Magnetic moments of RbSn3VO9 (P-6c2)

The starting structure is that of RbGe3NbO9 (P-6c2), with Nb replaced by V, and Ge replaced by Sn.

Method
VASP relaxed the atoms and the lattice in PBE+U, with PBE PAW potentials (O, V_pv, Rb_sv, Sn_d), a 520 eV cutoff, Gaussian smearing of 0.05 eV, U = 3.25 eV on V d and 4×4×2 k-points along the computed cell's own vectors. r2SCAN was run once at that geometry, with no U, from the same starting spins. The spins are collinear and spin–orbit coupling is left out, so no moment has an orbital part. An atom's moment is the part within a sphere round it, so the atoms' moments needn't add up to the cell's.

Computing times, on virtual CPUs of a shared Intel Xeon server
Method | k-points | Work | Runs | Total CPU time
PBE+U (VASP) | 4×4×2 | 1 cell of 28 atoms, relaxed | 3 | 2.6 h
r2SCAN (VASP) | 4×4×2 | 1 cell of 28 atoms, fixed geometry | 1 | 87 min
A total includes any relaxation, mostly from another method's geometry, and further runs for band edges, spin states, other properties or references, whose cells and meshes can differ.

A machine-learned potential finds that the relaxed structure, once disturbed, distorts and gains about 106 meV per atom or more. The PBE+U formation energy is against the pure elements, each relaxed by the same method but with no U on V. It includes the fitted corrections of Wang et al. (2021) that the Materials Project uses: −0.687 eV for each O and −1.700 eV for each V. In a test on known compounds, such values lay typically 0.05 eV per atom from measured enthalpies, and over 0.18 in one case of ten. It doesn't show whether the crystal is stable against other compounds.

Results
Net spin moment of the 28-atom cell: PBE+U gives 0.00 μB, r2SCAN gives 0.00 μB
Formation energy: PBE+U gives −1.952 eV/atom
Volume: PBE+U gives 18.40 Å³ per atom

In PBE+U the state given has no atom with a moment of 0.1 μB or more, and a gap at the computed k-points. Its spins started with sizes of 3 μB on V. The crystal was first relaxed from a start with parallel spins, and one other pattern of signs was then tried at that geometry. That ended with much the same moments as the first. An order that wasn't tried may lie lower. The relaxation kept the symmetry of the atoms and their starting spins. Any distortions of under 0.02 Å were then averaged out.

Structure
The crystal is hexagonal (P-6c2). Its 28-atom cell in fractional coordinates:
a, b, c = 7.482, 7.482, 10.628 Å; α, β, γ = 90°, 90°, 120°
O 0.2851 0.1901 0.25
O 0.905 0.7149 0.25
O 0.8099 0.095 0.25
O 0.8099 0.7149 0.75
O 0.905 0.1901 0.75
O 0.2851 0.095 0.75
O 0.1117 0.4713 0.1009
O 0.3597 0.8883 0.3991
O 0.5287 0.6403 0.3991
O 0.5287 0.6403 0.1009
O 0.3597 0.8883 0.1009
O 0.5287 0.8883 0.8991
O 0.3597 0.4713 0.8991
O 0.1117 0.6403 0.8991
O 0.3597 0.4713 0.6009
O 0.1117 0.6403 0.6009
O 0.1117 0.4713 0.3991
O 0.5287 0.8883 0.6009
V 0.3333 0.6667 0
V 0.3333 0.6667 0.5
Rb 0.6667 0.3333 0
Rb 0.6667 0.3333 0.5
Sn 0.1073 0.3142 0.25
Sn 0.2069 0.8927 0.25
Sn 0.6858 0.7931 0.25
Sn 0.6858 0.8927 0.75
Sn 0.2069 0.3142 0.75
Sn 0.1073 0.7931 0.75

Spin moments in μB, in the same order of atoms:
PBE+U: 0.00 0.00 0.00 0.00 0.00 0.00 0.00 0.00 0.00 0.00 0.00 0.00 0.00 0.00 0.00 0.00 0.00 0.00 0.00 0.00 0.00 0.00 0.00 0.00 0.00 0.00 0.00 0.00
r2SCAN: 0.00 0.00 0.00 0.00 0.00 0.00 0.00 0.00 0.00 0.00 0.00 0.00 0.00 0.00 0.00 0.00 0.00 0.00 0.00 0.00 0.00 0.00 0.00 0.00 0.00 0.00 0.00 0.00